Relaxed structures: Y3PdZn2

Superlattices of Y3PdZn2 and Y3PtZn2 were built with (100) interfaces. Each has n planes of Pd and then n of Pt, and n was varied. Each stands free: its atoms and lattice relaxed, so the two kinds of layer share one in-plane lattice. The two pure crystals are given unstrained, in the same structure.

Y6PdPtZn4 (Pmmm), 1 + 1 superlattice, relaxed in PBEsol (VASP):
{"group": "Pmmm", "cell": {"a": 3.512, "b": 7.029, "c": 10.373}, "sites": [["Pd", "1d", 0.5, 0, 0.5], ["Pt", "1h", 0.5, 0.5, 0.5], ["Y", "2m", 0, 0.2485, 0], ["Y", "4u", 0, 0.253, 0.3392], ["Zn", "2s", 0.5, 0, 0.1676], ["Zn", "2t", 0.5, 0.5, 0.1627]]}

Y6PdPtZn4 (Pmmm), 2 + 2 superlattice, relaxed in r2SCAN (VASP):
{"group": "Pmmm", "cell": {"a": 3.544, "b": 10.502, "c": 14.252}, "sites": [["Pd", "2t", 0.5, 0.5, 0.376], ["Pt", "2t", 0.5, 0.5, 0.1259], ["Y", "1a", 0, 0, 0], ["Y", "1c", 0, 0, 0.5], ["Y", "2m", 0, 0.3406, 0], ["Y", "2n", 0, 0.3376, 0.5], ["Y", "2q", 0, 0, 0.2501], ["Y", "4u", 0, 0.3393, 0.2481], ["Zn", "4v", 0.5, 0.1636, 0.1249], ["Zn", "4v", 0.5, 0.1659, 0.3746]]}

Y6PdPtZn4 (Pmmm), 2 + 2 superlattice, relaxed in PBEsol (VASP):
{"group": "Pmmm", "cell": {"a": 3.507, "b": 10.358, "c": 14.102}, "sites": [["Pd", "2t", 0.5, 0.5, 0.3761], ["Pt", "2t", 0.5, 0.5, 0.1261], ["Y", "1a", 0, 0, 0], ["Y", "1c", 0, 0, 0.5], ["Y", "2m", 0, 0.3405, 0], ["Y", "2n", 0, 0.3375, 0.5], ["Y", "2q", 0, 0, 0.2498], ["Y", "4u", 0, 0.3391, 0.2483], ["Zn", "4v", 0.5, 0.1639, 0.1246], ["Zn", "4v", 0.5, 0.1655, 0.3745]]}

Y3PtZn2 (P4/mmm), relaxed in r2SCAN (VASP):
{"group": "P4/mmm", "cell": {"a": 3.54, "c": 10.555}, "sites": [["Pt", "1d", 0.5, 0.5, 0.5], ["Y", "1a", 0, 0, 0], ["Y", "2g", 0, 0, 0.3407], ["Zn", "2h", 0.5, 0.5, 0.1652]]}

Y3PtZn2 (P4/mmm), relaxed in PBEsol (VASP):
{"group": "P4/mmm", "cell": {"a": 3.508, "c": 10.386}, "sites": [["Pt", "1d", 0.5, 0.5, 0.5], ["Y", "1a", 0, 0, 0], ["Y", "2g", 0, 0, 0.3401], ["Zn", "2h", 0.5, 0.5, 0.1646]]}
